Relaxed structures: Co4GeP

In Co4GeP, every Ge atom was replaced by In or Sn. Each began in the structure of Co4GeP, and the atoms and the lattice relaxed within its symmetry.

Co4InP (P-6m2), held on the lattice of Co4GeP, relaxed in PBE (VASP):
{"group": "P-6m2", "cell": {"a": 3.902, "c": 4.992}, "sites": [["Co", "1a", 0, 0, 0], ["Co", "1f", "2/3", "1/3", 0.5], ["Co", "2h", "1/3", "2/3", 0.2364], ["In", "1b", 0, 0, 0.5], ["P", "1e", "2/3", "1/3", 0]]}
